Relaxed structures: CdZnSSe

Films of CdZnSSe with (11-20) faces were cut to different thicknesses. Each has the bulk's composition, and bare surfaces. Indices refer to the conventional cell of the ordered crystal (R3m). The in-plane lattice was held at the bulk's, and all atoms relaxed.

The (11-20) surface of CdZnSSe (R3m), 6.1 Å film, relaxed in PBEsol (GPAW):
12
Lattice="7.019 -0.0003 0 -2.3301 6.6061 0 0 0 17.0513" pbc="T T F"
S 1.036 4.084 6.337
Se 5.942 0.891 6.382
Cd 1.325 6.459 6.856
Zn -0.932 3.196 6.955
Zn 6.898 0.177 8.526
S 2.112 0.872 8.526
Cd 2.11 3.392 8.526
Se 4.61 4.282 8.526
Zn -0.932 3.196 10.096
Cd 1.325 6.459 10.195
Se 5.942 0.891 10.669
S 1.036 4.084 10.714
